Relaxed structures: Mo3B2

In Mo3B2, one B atom in 12 was replaced by S or Cl. All runs used one cell of 30 atoms, in which the atoms and the lattice relaxed.

S substituting for B in Mo3B2 (P4/mbm), 1 in 12, relaxed in r2SCAN (VASP):
{"group": "Amm2", "cell": {"a": 9.525, "b": 8.485, "c": 8.634}, "sites": [["B", "2a", 0, 0, 0.1396], ["B", "4c", 0.3349, 0, 0.8881], ["B", "4c", 0.3349, 0, 0.1132], ["B", "4d", 0, 0.1119, 0.5003], ["B", "8f", 0.3369, 0.1154, 0.4967], ["Mo", "2b", 0.5, 0, 0.3252], ["Mo", "2b", 0.5, 0, 0.6697], ["Mo", "4c", 0.1696, 0, 0.329], ["Mo", "4c", 0.1796, 0, 0.657], ["Mo", "4d", 0, 0.2494, 0.7498], ["Mo", "4e", 0.5, 0.1719, 0.001], ["Mo", "8f", 0.1726, 0.1755, 0.0068], ["Mo", "8f", 0.3341, 0.2491, 0.7504], ["S", "2a", 0, 0, 0.8731]]}

S substituting for B in Mo3B2 (P4/mbm), 1 in 12, relaxed in PBEsol (VASP):
{"group": "Amm2", "cell": {"a": 9.446, "b": 8.45, "c": 8.585}, "sites": [["B", "2a", 0, 0, 0.1384], ["B", "4c", 0.3348, 0, 0.1144], ["B", "4c", 0.335, 0, 0.8868], ["B", "4d", 0, 0.1129, 0.4999], ["B", "8f", 0.3367, 0.1165, 0.497], ["Mo", "2b", 0.5, 0, 0.3256], ["Mo", "2b", 0.5, 0, 0.6696], ["Mo", "4c", 0.1697, 0, 0.3296], ["Mo", "4c", 0.1785, 0, 0.6583], ["Mo", "4d", 0, 0.25, 0.2497], ["Mo", "4e", 0.5, 0.1715, 0.001], ["Mo", "8f", 0.1716, 0.1743, 0.0061], ["Mo", "8f", 0.3343, 0.2493, 0.7504], ["S", "2a", 0, 0, 0.8727]]}

Cl substituting for B in Mo3B2 (P4/mbm), 1 in 12, relaxed in r2SCAN (VASP):
{"group": "Amm2", "cell": {"a": 9.542, "b": 8.482, "c": 8.718}, "sites": [["B", "2a", 0, 0, 0.1424], ["B", "4c", 0.33, 0, 0.8901], ["B", "4c", 0.3352, 0, 0.1144], ["B", "4d", 0, 0.1121, 0.4996], ["B", "8f", 0.3393, 0.1157, 0.4944], ["Cl", "2a", 0, 0, 0.8472], ["Mo", "2b", 0.5, 0, 0.3231], ["Mo", "2b", 0.5, 0, 0.6666], ["Mo", "4c", 0.1694, 0, 0.3286], ["Mo", "4c", 0.1843, 0, 0.6491], ["Mo", "4d", 0, 0.2499, 0.7518], ["Mo", "4e", 0.5, 0.1708, 0.0018], ["Mo", "8f", 0.1742, 0.1794, 0.0156], ["Mo", "8f", 0.3332, 0.2474, 0.7524]]}

Cl substituting for B in Mo3B2 (P4/mbm), 1 in 12, relaxed in PBEsol (VASP):
{"group": "Amm2", "cell": {"a": 9.452, "b": 8.433, "c": 8.677}, "sites": [["B", "2a", 0, 0, 0.1411], ["B", "4c", 0.3303, 0, 0.8885], ["B", "4c", 0.3349, 0, 0.1158], ["B", "4d", 0, 0.1131, 0.4993], ["B", "8f", 0.3391, 0.1171, 0.4945], ["Cl", "2a", 0, 0, 0.8485], ["Mo", "2b", 0.5, 0, 0.3235], ["Mo", "2b", 0.5, 0, 0.6668], ["Mo", "4c", 0.1694, 0, 0.3287], ["Mo", "4c", 0.1834, 0, 0.6492], ["Mo", "4d", 0, 0.2489, 0.7527], ["Mo", "4e", 0.5, 0.1703, 0.0019], ["Mo", "8f", 0.1726, 0.1776, 0.015], ["Mo", "8f", 0.3333, 0.2474, 0.7525]]}
